Relaxed structures: InScAlN3

One point defect at a time was put into InScAlN3: N vacancy (next to 3 In and 3 Sc); In-on-Sc antisite; Al-on-In antisite. The perfect cell has 24 atoms. Its lattice was held, and the atoms relaxed.

A neutral N vacancy (next to 3 In and 3 Sc) in InScAlN3 (P3m1), 24-atom cell, relaxed in r2SCAN (VASP):
{"group": "P3m1", "cell": {"a": 6.258, "c": 7.645}, "sites": [["Al", "1a", 0, 0, 0.325], ["Al", "3d", 0.5019, 0.0039, 0.3317], ["In", "1b", "1/3", "2/3", 0.6573], ["In", "3d", 0.3244, 0.1622, 0.6649], ["N", "1b", "1/3", "2/3", 0.1826], ["N", "1c", "2/3", "1/3", 0.4763], ["N", "3d", 0.0013, 0.5007, 0.8416], ["N", "3d", 0.1676, 0.3352, 0.4685], ["N", "3d", 0.3337, 0.1668, 0.1807], ["Sc", "1c", "2/3", "1/3", 0.0101], ["Sc", "3d", 0.1709, 0.3419, 0.0141]]}

A neutral N vacancy (next to 3 In and 3 Sc) in InScAlN3 (P3m1), 24-atom cell, relaxed in PBEsol (Quantum ESPRESSO):
{"group": "P3m1", "cell": {"a": 6.238, "c": 7.6}, "sites": [["Al", "1a", 0, 0, 0.3244], ["Al", "3d", 0.5021, 0.0041, 0.331], ["In", "1b", "1/3", "2/3", 0.658], ["In", "3d", 0.3242, 0.1621, 0.6661], ["N", "1b", "1/3", "2/3", 0.1804], ["N", "1c", "2/3", "1/3", 0.4772], ["N", "3d", 0.0016, 0.5008, 0.8432], ["N", "3d", 0.1676, 0.3352, 0.4689], ["N", "3d", 0.3331, 0.1666, 0.1788], ["Sc", "1c", "2/3", "1/3", 0.0099], ["Sc", "3d", 0.1714, 0.3428, 0.0139]]}

A neutral In-on-Sc antisite in InScAlN3 (P3m1), 24-atom cell, relaxed in r2SCAN (VASP):
{"group": "P3m1", "cell": {"a": 6.258, "c": 7.645}, "sites": [["Al", "1b", "1/3", "2/3", 0.3311], ["Al", "3d", 0.3321, 0.1661, 0.331], ["In", "1a", 0, 0, 0.01], ["In", "1c", "2/3", "1/3", 0.6574], ["In", "3d", 0.167, 0.3339, 0.6606], ["N", "1a", 0, 0, 0.4724], ["N", "1b", "1/3", "2/3", 0.8455], ["N", "1c", "2/3", "1/3", 0.1815], ["N", "3d", 0.0003, 0.5001, 0.4734], ["N", "3d", 0.1685, 0.3371, 0.1869], ["N", "3d", 0.3375, 0.1688, 0.8376], ["Sc", "3d", 0.5, 0, 0.0111]]}

A neutral In-on-Sc antisite in InScAlN3 (P3m1), 24-atom cell, relaxed in PBEsol (Quantum ESPRESSO):
{"group": "P3m1", "cell": {"a": 6.238, "c": 7.6}, "sites": [["Al", "1b", "1/3", "2/3", 0.3309], ["Al", "3d", 0.3322, 0.1661, 0.3305], ["In", "1a", 0, 0, 0.0097], ["In", "1c", "2/3", "1/3", 0.6577], ["In", "3d", 0.167, 0.334, 0.6614], ["N", "1a", 0, 0, 0.4728], ["N", "1b", "1/3", "2/3", 0.8472], ["N", "1c", "2/3", "1/3", 0.1797], ["N", "3d", 0.0003, 0.5002, 0.474], ["N", "3d", 0.1689, 0.3377, 0.1856], ["N", "3d", 0.3381, 0.1691, 0.8383], ["Sc", "3d", 0, 0.5, 0.0109]]}

A neutral Al-on-In antisite in InScAlN3 (P3m1), 24-atom cell, relaxed in r2SCAN (VASP):
{"group": "P3m1", "cell": {"a": 6.258, "c": 7.645}, "sites": [["Al", "1a", 0, 0, 0.668], ["Al", "1c", "2/3", "1/3", 0.3256], ["Al", "3d", 0.1636, 0.3271, 0.3351], ["In", "3d", 0.5001, 0.0002, 0.6603], ["N", "1a", 0, 0, 0.1824], ["N", "1b", "1/3", "2/3", 0.4717], ["N", "1c", "2/3", "1/3", 0.8435], ["N", "3d", 0.1581, 0.3163, 0.8318], ["N", "3d", 0.3169, 0.1584, 0.4827], ["N", "3d", 0.5005, 0.0011, 0.1817], ["Sc", "1b", "1/3", "2/3", 0.0124], ["Sc", "3d", 0.3317, 0.1658, 0.0073]]}
